Relaxed structures: Ti2Nb

Films of Ti2Nb with (001) faces were cut to different thicknesses. Each has the bulk's composition, and bare surfaces. The in-plane lattice was held at the bulk's, and all atoms relaxed.

Ti2Nb (I4/mmm), relaxed in r2SCAN (our DFT code):
{"group": "I4/mmm", "cell": {"a": 3.434, "c": 8.843}, "sites": [["Nb", "2a", 0, 0, 0], ["Ti", "4e", 0, 0, 0.3387]]}

Ti2Nb (I4/mmm), relaxed in PBEsol (VASP):
{"group": "I4/mmm", "cell": {"a": 3.394, "c": 8.708}, "sites": [["Nb", "2a", 0, 0, 0], ["Ti", "4e", 0, 0, 0.338]]}

Ti2Nb (I4/mmm), relaxed in r2SCAN+SOC (our DFT code):
{"group": "I4/mmm", "cell": {"a": 3.429, "c": 8.873}, "sites": [["Nb", "2a", 0, 0, 0], ["Ti", "4e", 0, 0, 0.3388]]}

The (001) surface of Ti2Nb (I4/mmm), 4.4 Å film, relaxed in r2SCAN (our DFT code):
3
Lattice="3.4339 0 0 0 3.4339 0 0 0 15.8267" pbc="T T F"
Ti 0 0 6.52
Nb 1.717 1.717 7.913
Ti 0 0 9.306

The (001) surface of Ti2Nb (I4/mmm), 4.4 Å film, relaxed in PBEsol (VASP):
3
Lattice="3.3929 0 0 0 3.3929 0 0 0 15.8267" pbc="T T F"
Ti 0 0 6.535
Nb 1.696 1.696 7.913
Ti 0 0 9.292

The (001) surface of Ti2Nb (I4/mmm), 4.4 Å film, relaxed in r2SCAN+SOC (our DFT code):
3
Lattice="3.4288 0 0 0 3.4288 0 0 0 15.8267" pbc="T T F"
Ti 0 0 6.519
Nb 1.714 1.714 7.913
Ti 0 0 9.308

The (001) surface of Ti2Nb (I4/mmm), 8.7 Å film, relaxed in r2SCAN (our DFT code):
6
Lattice="3.4339 0 0 0 3.4339 0 0 0 20.1936" pbc="T T F"
Ti 0 0 6.542
Nb 1.717 1.717 7.913
Ti 0 0 9.352
Ti 1.717 1.717 10.841
Nb 0 0 12.28
Ti 1.717 1.717 13.651

The (001) surface of Ti2Nb (I4/mmm), 8.7 Å film, relaxed in PBEsol (VASP):
6
Lattice="3.3929 0 0 0 3.3929 0 0 0 20.1936" pbc="T T F"
Ti 0 0 6.57
Nb 1.696 1.696 7.91
Ti 0 0 9.348
Ti 1.696 1.696 10.845
Nb 0 0 12.284
Ti 1.696 1.696 13.623

The (001) surface of Ti2Nb (I4/mmm), 8.7 Å film, relaxed in r2SCAN+SOC (our DFT code):
6
Lattice="3.4288 0 0 0 3.4288 0 0 0 20.1936" pbc="T T F"
Ti 0 0 6.53
Nb 1.714 1.714 7.901
Ti 0 0 9.344
Ti 1.714 1.714 10.849
Nb 0 0 12.293
Ti 1.714 1.714 13.664

The (001) surface of Ti2Nb (I4/mmm), 13.1 Å film, relaxed in r2SCAN (our DFT code):
9
Lattice="3.4339 0 0 0 3.4339 0 0 0 24.5604" pbc="T T F"
Ti 0 0 6.472
Nb 1.717 1.717 7.828
Ti 0 0 9.311
Ti 1.717 1.717 10.873
Nb 0 0 12.28
Ti 1.717 1.717 13.688
Ti 0 0 15.25
Nb 1.717 1.717 16.732
Ti 0 0 18.089

The (001) surface of Ti2Nb (I4/mmm), 13.1 Å film, relaxed in PBEsol (VASP):
9
Lattice="3.3929 0 0 0 3.3929 0 0 0 24.5604" pbc="T T F"
Ti 0 0 6.546
Nb 1.696 1.696 7.884
Ti 0 0 9.35
Ti 1.696 1.696 10.886
Nb 0 0 12.28
Ti 1.696 1.696 13.675
Ti 0 0 15.21
Nb 1.696 1.696 16.677
Ti 0 0 18.015

The (001) surface of Ti2Nb (I4/mmm), 13.1 Å film, relaxed in r2SCAN+SOC (our DFT code):
9
Lattice="3.4288 0 0 0 3.4288 0 0 0 24.5604" pbc="T T F"
Ti 0 0 6.457
Nb 1.714 1.714 7.816
Ti 0 0 9.302
Ti 1.714 1.714 10.87
Nb 0 0 12.28
Ti 1.714 1.714 13.69
Ti 0 0 15.258
Nb 1.714 1.714 16.744
Ti 0 0 18.103

The (001) surface of Ti2Nb (I4/mmm), 17.5 Å film, relaxed in r2SCAN (our DFT code):
12
Lattice="3.4339 0 0 0 3.4339 0 0 0 28.9273" pbc="T T F"
Ti 0 0 6.462
Nb 1.717 1.717 7.824
Ti 0 0 9.293
Ti 1.717 1.717 10.835
Nb 0 0 12.229
Ti 1.717 1.717 13.667
Ti 0 0 15.26
Nb 1.717 1.717 16.698
Ti 0 0 18.093
Ti 1.717 1.717 19.634
Nb 0 0 21.103
Ti 1.717 1.717 22.465

The (001) surface of Ti2Nb (I4/mmm), 17.5 Å film, relaxed in PBEsol (VASP):
12
Lattice="3.3929 0 0 0 3.3929 0 0 0 28.9273" pbc="T T F"
Ti 0 0 6.555
Nb 1.696 1.696 7.891
Ti 0 0 9.349
Ti 1.696 1.696 10.881
Nb 0 0 12.279
Ti 1.696 1.696 13.692
Ti 0 0 15.235
Nb 1.696 1.696 16.648
Ti 0 0 18.047
Ti 1.696 1.696 19.578
Nb 0 0 21.036
Ti 1.696 1.696 22.373

The (001) surface of Ti2Nb (I4/mmm), 17.5 Å film, relaxed in r2SCAN+SOC (our DFT code):
12
Lattice="3.4288 0 0 0 3.4288 0 0 0 28.9273" pbc="T T F"
Ti 0 0 6.435
Nb 1.714 1.714 7.799
Ti 0 0 9.273
Ti 1.714 1.714 10.826
Nb 0 0 12.225
Ti 1.714 1.714 13.666
Ti 0 0 15.262
Nb 1.714 1.714 16.702
Ti 0 0 18.101
Ti 1.714 1.714 19.654
Nb 0 0 21.129
Ti 1.714 1.714 22.492
